Relaxed structures: AgCuF6

In AgCuF6, one Cu atom in 4 was replaced by Zn, Cd or Au. All runs used one cell of 32 atoms, in which the atoms and the lattice relaxed.

Cd substituting for Cu in AgCuF6 (R-3), 1 in 4, spin-polarized, relaxed in r2SCAN:
{"group": "R-3", "cell": {"a": 10.084, "c": 14.045}, "sites": [["Ag", "3a", 0, 0, 0], ["Ag", "9e", 0, 0.5, 0], ["Cd", "3b", 0, 0, 0.5], ["Cu", "9d", 0, 0.5, 0.5], ["F", "18f", 0.0009, 0.3149, 0.2393], ["F", "18f", 0.002, 0.8305, 0.5931], ["F", "18f", 0.0083, 0.1893, 0.754], ["F", "18f", 0.0294, 0.8523, 0.9141]]}

Cd substituting for Cu in AgCuF6 (R-3), 1 in 4, spin-polarized, relaxed in PBEsol:
{"group": "R-3", "cell": {"a": 10.576, "c": 13.802}, "sites": [["Ag", "3a", 0, 0, 0], ["Ag", "9e", 0, 0.5, 0], ["Cd", "3b", 0, 0, 0.5], ["Cu", "9d", 0, 0.5, 0.5], ["F", "18f", 0.0031, 0.2969, 0.237], ["F", "18f", 0.0123, 0.2099, 0.7497], ["F", "18f", 0.0164, 0.1724, 0.4082], ["F", "18f", 0.0495, 0.8743, 0.9149]]}

Cd substituting for Cu in AgCuF6 (R-3), 1 in 4, spin-polarized, relaxed in r2SCAN+rVV10:
{"group": "R-3", "cell": {"a": 9.837, "c": 14.115}, "sites": [["Ag", "3a", 0, 0, 0], ["Ag", "9e", 0, 0.5, 0], ["Cd", "3b", 0, 0, 0.5], ["Cu", "9d", 0, 0.5, 0.5], ["F", "18f", 0.0012, 0.6788, 0.2394], ["F", "18f", 0.0072, 0.8257, 0.7555], ["F", "18f", 0.0099, 0.1778, 0.5942], ["F", "18f", 0.0221, 0.1776, 0.9143]]}

Cd substituting for Cu in AgCuF6 (R-3), 1 in 4, spin-polarized, relaxed in HSE06:
{"group": "R-3", "cell": {"a": 10.427, "c": 13.835}, "sites": [["Ag", "3a", 0, 0, 0], ["Ag", "9e", 0, 0.5, 0], ["Cd", "3b", 0, 0, 0.5], ["Cu", "9d", 0, 0.5, 0.5], ["F", "18f", 0.0008, 0.3036, 0.239], ["F", "18f", 0.0106, 0.2015, 0.7512], ["F", "18f", 0.0109, 0.171, 0.4087], ["F", "18f", 0.0414, 0.8653, 0.9142]]}
